Crystal record: Er3Sb2Te (P-3m1)

Er3Sb2Te was modelled from Y3Sb2Te (P-3m1) by replacing Y by Er.

We optimised the atoms and lattice with plane-wave PBEsol in our DFT code, keeping the symmetry. For comparison we relaxed it with the hybrid HSE06 (our DFT code) and the machine-learned potential PET-OMat-S.

Computing times, on virtual CPUs of a shared AMD EPYC server
Method | k-points | One run
PBEsol (our DFT code) | 11×11×4 | 2.2 min on 6 CPUs
HSE06 (our DFT code) | 9×9×3 | 2.9 min on 16 CPUs
PET-OMat-S | n/a | under 1 s on 1 CPU
One run is the wall time to compute the 6-atom cell from scratch, at fixed geometry with those k-points, plus any analysis of its bands, orbitals and charges, which differs between methods.

PBEsol: Without U the 4f levels lie too near the Fermi level. HSE06: An open 4f shell can settle in one of several states, which need not be the lowest. HSE06 tends to make a metal's bands too wide and its moments too large, so a GGA is often nearer to measurement. The density of states is a broadened average over interpolated bands, and can be 20% or more from the value at the Fermi level itself. The spins were started parallel, and another order may lie lower.

The crystal is trigonal (P-3m1). Its primitive cell in POSCAR format:
Er3Sb2Te
1.0
4.3452 0 0
-2.1726 3.7631 0
0 0 10.7161
Er Sb Te
3 2 1
Direct
0 0 0
0.3333 0.6667 0.3267
0.6667 0.3333 0.6733
0.3333 0.6667 0.8343
0.6667 0.3333 0.1657
0 0 0.5

Property | PBEsol | HSE06 | PET-OMat-S
Formation energy (eV/atom) | −1.268 | n/a | −1.170
Spin moment per atom (μB) | 1.29 | 1.52 | n/a
Volume per atom (Å³) | 29.20 | 28.90 | 29.02
Bulk modulus (GPa) | n/a | n/a | 59
Density of states at E_F (states/eV per atom) | 3.63 | 0.29 | n/a

It has no band gap in PBEsol, and the states at the Fermi level are mainly Er f. It has none in HSE06 either. All-electron PBEsol in the program FLEUR disagrees on the density of states at E_F, giving 8.99 states/eV per atom. r2SCAN in our DFT code has no result, as it didn't converge within the allowed steps. TM in the program VASP has no result, as it failed a test of convergence.

At 0 K, PET-OMat-S finds no imaginary vibration in a supercell of 24 atoms.